Relaxed structures: YHf4Ru5

Films of YHf4Ru5 were cut with (110) or (101) faces. Each has the bulk's composition, and bare surfaces. Indices refer to the conventional cell of the ordered crystal (P4/mmm). On the cubic axes of the simpler crystal in which Y and Hf aren't told apart, (110) is of the type {110} and (101) is of the type {510}. The in-plane lattice was held at the bulk's, and all atoms relaxed.

The (101) surface of YHf4Ru5 (P4/mmm), 12.7 Å film, relaxed in r2SCAN:
40
Lattice="16.7311 0 0 0 3.254 0 0 0 25.0523" pbc="T T F"
Hf 9.385 0 6.657
Ru 1.62 1.627 6.676
Hf 12.705 0 7.28
Y 16.242 0 7.447
Ru 4.687 1.627 7.391
Ru 7.847 1.627 7.851
Hf 2.727 0 8.364
Ru 10.861 1.627 8.377
Ru 13.951 1.627 8.834
Hf 5.869 0 8.994
Ru 0.84 1.627 9.603
Hf 8.993 0 9.762
Ru 3.969 1.627 10.342
Hf 12.196 0 10.38
Y 15.488 0 10.84
Ru 7.116 1.627 10.978
Hf 1.996 0 11.506
Ru 10.261 1.627 11.597
Hf 5.196 0 12.162
Ru 13.365 1.627 12.195
Hf 8.366 0 12.89
Ru 0.198 1.627 12.858
Hf 11.567 0 13.546
Ru 3.302 1.627 13.455
Ru 6.447 1.627 14.074
Y 14.806 0 14.213
Hf 1.367 0 14.672
Ru 9.594 1.627 14.711
Hf 4.569 0 15.291
Ru 12.723 1.627 15.449
Hf 7.694 0 16.058
Ru 16.343 1.627 16.218
Hf 10.836 0 16.688
Ru 2.702 1.627 16.676
Ru 5.716 1.627 17.202
Y 14.052 0 17.606
Ru 8.876 1.627 17.661
Hf 0.857 0 17.773
Hf 4.178 0 18.395
Ru 11.943 1.627 18.376

The (101) surface of YHf4Ru5 (P4/mmm), 12.7 Å film, relaxed in PBEsol:
40
Lattice="16.6019 0 0 0 3.2309 0 0 0 25.0523" pbc="T T F"
Hf 9.324 0 6.683
Ru 1.592 1.615 6.732
Hf 12.611 0 7.307
Ru 4.641 1.615 7.428
Y 16.103 0 7.479
Ru 7.786 1.615 7.873
Hf 2.701 0 8.397
Ru 10.78 1.615 8.409
Ru 13.851 1.615 8.866
Hf 5.825 0 9.018
Ru 0.815 1.615 9.627
Hf 8.927 0 9.777
Hf 12.106 0 10.391
Ru 3.933 1.615 10.36
Y 15.366 0 10.85
Ru 7.062 1.615 10.988
Hf 1.975 0 11.513
Ru 10.186 1.615 11.604
Hf 5.155 0 12.165
Ru 13.273 1.615 12.199
Hf 8.303 0 12.887
Ru 0.185 1.615 12.853
Ru 3.272 1.615 13.449
Hf 11.483 0 13.54
Ru 6.396 1.615 14.065
Y 14.694 0 14.203
Hf 1.352 0 14.661
Ru 9.525 1.615 14.693
Hf 4.531 0 15.275
Ru 12.643 1.615 15.425
Hf 7.633 0 16.034
Ru 16.209 1.615 16.186
Ru 2.678 1.615 16.643
Hf 10.757 0 16.655
Ru 5.672 1.615 17.179
Y 13.957 0 17.574
Ru 8.818 1.615 17.625
Hf 0.848 0 17.746
Ru 11.866 1.615 18.32
Hf 4.134 0 18.369
